Relaxed structures: Zr3TaSe8

Sheets with different numbers of (0001) layers were taken from layered Zr3TaSe8, stacked as in the bulk. Each sheet stands free in vacuum, and its atoms and in-plane lattice relaxed.

Zr3TaSe8 (R-3m), relaxed in r2SCAN+D3(BJ):
{"group": "R-3m", "cell": {"a": 7.408, "c": 18.977}, "sites": [["Se", "6c", 0, 0, 0.2513], ["Se", "18h", 0.0109, 0.5055, 0.2501], ["Ta", "3b", 0, 0, 0.5], ["Zr", "9d", 0, 0.5, 0.5]]}

A sheet of Zr3TaSe8 (R-3m), 1 layer, relaxed in r2SCAN+D3(BJ):
12
Lattice="7.4194 0 0 -3.7097 6.4254 0 0 0 16.2723" pbc="T T F"
Se 3.71 2.142 6.528
Se 0 2.211 6.553
Se -1.795 5.32 6.553
Se 1.795 5.32 6.553
Zr 1.855 1.071 8.136
Zr 5.565 1.071 8.136
Ta 0 4.284 8.136
Zr 3.71 4.284 8.136
Se 0 0 9.745
Se -1.795 3.247 9.72
Se 1.795 3.247 9.72
Se 0 6.356 9.72

A sheet of Zr3TaSe8 (R-3m), 1 layer, relaxed in rVV10:
12
Lattice="7.4865 0 0 -3.7433 6.4835 0 0 0 16.2723" pbc="T T F"
Se 0 2.226 6.522
Se 3.743 2.161 6.5
Se -1.815 5.37 6.522
Se 1.815 5.37 6.522
Zr 1.872 1.081 8.136
Zr 5.615 1.081 8.136
Ta 0 4.322 8.136
Zr 3.743 4.322 8.136
Se 0 0 9.773
Se -1.815 3.274 9.75
Se 1.815 3.274 9.75
Se 0 6.418 9.75

A sheet of Zr3TaSe8 (R-3m), 1 layer, relaxed in r2SCAN+rVV10:
12
Lattice="7.416 0 0 -3.708 6.4225 0 0 0 16.2723" pbc="T T F"
Se 3.708 2.141 6.527
Se 0 2.21 6.552
Se -1.794 5.317 6.552
Se 1.794 5.317 6.552
Zr 1.854 1.07 8.136
Zr 5.562 1.07 8.136
Ta 0 4.282 8.136
Zr 3.708 4.282 8.136
Se 0 0 9.745
Se -1.794 3.246 9.72
Se 1.794 3.246 9.72
Se 0 6.353 9.72

A sheet of Zr3TaSe8 (R-3m), 2 layers, relaxed in r2SCAN+D3(BJ):
24
Lattice="7.4125 0 0 -3.7062 6.4194 0 0 0 22.6336" pbc="T T F"
Se 3.706 2.14 6.523
Se 0 2.211 6.551
Se -1.792 5.314 6.551
Se 1.792 5.314 6.551
Zr 1.853 1.07 8.133
Zr 5.56 1.07 8.133
Ta 0 4.28 8.142
Zr 3.706 4.28 8.133
Se 0 0 9.74
Se -1.794 3.244 9.718
Se 1.794 3.244 9.718
Se 0 6.351 9.718
Se 1.794 1.036 12.915
Se 5.618 1.036 12.915
Se 0 4.28 12.894
Se 3.706 4.348 12.915
Ta 0 0 14.492
Zr 3.706 0 14.501
Zr -1.853 3.21 14.501
Zr 1.853 3.21 14.501
Se 0 2.069 16.083
Se 3.706 2.14 16.111
Se -1.914 5.385 16.083
Se 1.914 5.385 16.083

A sheet of Zr3TaSe8 (R-3m), 2 layers, relaxed in rVV10:
24
Lattice="7.4846 0 0 -3.7423 6.4819 0 0 0 22.6336" pbc="T T F"
Se 0 2.228 6.507
Se 3.742 2.161 6.482
Se -1.813 5.368 6.507
Se 1.813 5.368 6.507
Zr 1.871 1.08 8.119
Zr 5.614 1.08 8.119
Ta 0 4.321 8.132
Zr 3.742 4.322 8.119
Se -1.816 3.273 9.738
Se 1.816 3.273 9.738
Se 0 6.419 9.738
Se 0 0 9.756
Se 1.816 1.049 12.896
Se 5.668 1.049 12.896
Se 0 4.321 12.877
Se 3.742 4.385 12.896
Ta 0 0 14.502
Zr 3.742 -0.001 14.515
Zr -1.871 3.241 14.515
Zr 1.871 3.241 14.515
Se 0 2.093 16.126
Se -1.93 5.435 16.126
Se 1.93 5.435 16.126
Se 3.742 2.161 16.152

A sheet of Zr3TaSe8 (R-3m), 2 layers, relaxed in r2SCAN+rVV10:
24
Lattice="7.4138 0 0 -3.7069 6.4206 0 0 0 22.6336" pbc="T T F"
Se 3.707 2.14 6.515
Se 0 2.212 6.543
Se -1.792 5.315 6.543
Se 1.792 5.315 6.543
Zr 1.853 1.07 8.125
Zr 5.561 1.07 8.125
Ta 0 4.28 8.135
Zr 3.707 4.281 8.125
Se 0 0 9.734
Se -1.794 3.244 9.712
Se 1.794 3.244 9.712
Se 0 6.352 9.712
Se 1.794 1.036 12.921
Se 5.62 1.036 12.921
Se 0 4.28 12.899
Se 3.707 4.349 12.921
Ta 0 0 14.499
Zr 3.707 0 14.508
Zr -1.853 3.21 14.508
Zr 1.853 3.21 14.508
Se 0 2.069 16.09
Se 3.707 2.14 16.118
Se -1.915 5.386 16.09
Se 1.915 5.386 16.09
